Relaxed structures: Cd3ZnS3Te

In Cd3ZnS3Te, every Zn atom was replaced by Be, Mg, Hg or Pb. Each began in the structure of Cd3ZnS3Te, and the atoms and the lattice relaxed within its symmetry.

Cd3ZnS3Te (P3m1), relaxed in HISS (our DFT code):
{"group": "P3m1", "cell": {"a": 4.165, "c": 13.767}, "sites": [["Cd", "1b", "1/3", "2/3", 0.4818], ["Cd", "1c", "2/3", "1/3", 0.237], ["Cd", "1c", "2/3", "1/3", 0.78], ["S", "1b", "1/3", "2/3", 0.1776], ["S", "1c", "2/3", "1/3", 0.4209], ["S", "1c", "2/3", "1/3", 0.9626], ["Te", "1b", "1/3", "2/3", 0.6856], ["Zn", "1b", "1/3", "2/3", 0.0085]]}

Cd3ZnS3Te (P3m1), relaxed in optB88-vdW (CP2K):
{"group": "P3m1", "cell": {"a": 4.227, "c": 14.06}, "sites": [["Cd", "1b", "1/3", "2/3", 0.4813], ["Cd", "1c", "2/3", "1/3", 0.2365], ["Cd", "1c", "2/3", "1/3", 0.7817], ["S", "1b", "1/3", "2/3", 0.1764], ["S", "1c", "2/3", "1/3", 0.4198], ["S", "1c", "2/3", "1/3", 0.9641], ["Te", "1b", "1/3", "2/3", 0.6851], ["Zn", "1b", "1/3", "2/3", 0.0091]]}

Cd3BeS3Te (P3m1), unstable to distortion according to a learned potential, relaxed in PBEsol (our DFT code):
{"group": "P3m1", "cell": {"a": 4.044, "c": 13.626}, "sites": [["Be", "1b", "1/3", "2/3", 0.013], ["Cd", "1b", "1/3", "2/3", 0.4831], ["Cd", "1c", "2/3", "1/3", 0.2314], ["Cd", "1c", "2/3", "1/3", 0.7897], ["S", "1b", "1/3", "2/3", 0.1641], ["S", "1c", "2/3", "1/3", 0.4147], ["S", "1c", "2/3", "1/3", 0.9718], ["Te", "1b", "1/3", "2/3", 0.6863]]}

Cd3BeS3Te (P3m1), unstable to distortion according to a learned potential, relaxed in HISS (our DFT code):
{"group": "P3m1", "cell": {"a": 4.079, "c": 13.627}, "sites": [["Be", "1b", "1/3", "2/3", 0.0145], ["Cd", "1b", "1/3", "2/3", 0.483], ["Cd", "1c", "2/3", "1/3", 0.2308], ["Cd", "1c", "2/3", "1/3", 0.7881], ["S", "1b", "1/3", "2/3", 0.1649], ["S", "1c", "2/3", "1/3", 0.4148], ["S", "1c", "2/3", "1/3", 0.9711], ["Te", "1b", "1/3", "2/3", 0.6868]]}

Cd3MgS3Te (P3m1), relaxed in PBEsol (our DFT code):
{"group": "P3m1", "cell": {"a": 4.213, "c": 13.689}, "sites": [["Cd", "1b", "1/3", "2/3", 0.48], ["Cd", "1c", "2/3", "1/3", 0.2394], ["Cd", "1c", "2/3", "1/3", 0.7761], ["Mg", "1b", "1/3", "2/3", 0.0052], ["S", "1b", "1/3", "2/3", 0.1842], ["S", "1c", "2/3", "1/3", 0.4245], ["S", "1c", "2/3", "1/3", 0.9594], ["Te", "1b", "1/3", "2/3", 0.6852]]}

Cd3MgS3Te (P3m1), relaxed in HISS (our DFT code):
{"group": "P3m1", "cell": {"a": 4.228, "c": 13.762}, "sites": [["Cd", "1b", "1/3", "2/3", 0.4803], ["Cd", "1c", "2/3", "1/3", 0.2393], ["Cd", "1c", "2/3", "1/3", 0.7758], ["Mg", "1b", "1/3", "2/3", 0.006], ["S", "1b", "1/3", "2/3", 0.1836], ["S", "1c", "2/3", "1/3", 0.4242], ["S", "1c", "2/3", "1/3", 0.9591], ["Te", "1b", "1/3", "2/3", 0.6857]]}

Cd3HgS3Te (P3m1), relaxed in HISS (our DFT code):
{"group": "P3m1", "cell": {"a": 4.262, "c": 13.924}, "sites": [["Cd", "1b", "1/3", "2/3", 0.4811], ["Cd", "1c", "2/3", "1/3", 0.244], ["Cd", "1c", "2/3", "1/3", 0.7697], ["Hg", "1b", "1/3", "2/3", 0.0072], ["S", "1b", "1/3", "2/3", 0.1906], ["S", "1c", "2/3", "1/3", 0.4264], ["S", "1c", "2/3", "1/3", 0.9515], ["Te", "1b", "1/3", "2/3", 0.6835]]}

Cd3PbS3Te (P3m1), unstable to distortion according to a learned potential, relaxed in PBEsol (our DFT code):
{"group": "P3m1", "cell": {"a": 4.299, "c": 14.611}, "sites": [["Cd", "1b", "1/3", "2/3", 0.4804], ["Cd", "1c", "2/3", "1/3", 0.2615], ["Cd", "1c", "2/3", "1/3", 0.7533], ["Pb", "1b", "1/3", "2/3", 0.0103], ["S", "1b", "1/3", "2/3", 0.2132], ["S", "1c", "2/3", "1/3", 0.4354], ["S", "1c", "2/3", "1/3", 0.9255], ["Te", "1b", "1/3", "2/3", 0.6744]]}

Cd3PbS3Te (P3m1), unstable to distortion according to a learned potential, relaxed in HISS (our DFT code):
{"group": "P3m1", "cell": {"a": 4.321, "c": 14.709}, "sites": [["Cd", "1b", "1/3", "2/3", 0.4807], ["Cd", "1c", "2/3", "1/3", 0.2621], ["Cd", "1c", "2/3", "1/3", 0.7526], ["Pb", "1b", "1/3", "2/3", 0.0089], ["S", "1b", "1/3", "2/3", 0.2133], ["S", "1c", "2/3", "1/3", 0.4357], ["S", "1c", "2/3", "1/3", 0.9255], ["Te", "1b", "1/3", "2/3", 0.6751]]}

Cd3PbS3Te (P3m1), unstable to distortion according to a learned potential, relaxed in optB88-vdW (CP2K):
{"group": "P3m1", "cell": {"a": 4.401, "c": 14.927}, "sites": [["Cd", "1b", "1/3", "2/3", 0.4804], ["Cd", "1c", "2/3", "1/3", 0.2608], ["Cd", "1c", "2/3", "1/3", 0.7539], ["Pb", "1b", "1/3", "2/3", 0.0099], ["S", "1b", "1/3", "2/3", 0.2119], ["S", "1c", "2/3", "1/3", 0.435], ["S", "1c", "2/3", "1/3", 0.9271], ["Te", "1b", "1/3", "2/3", 0.675]]}
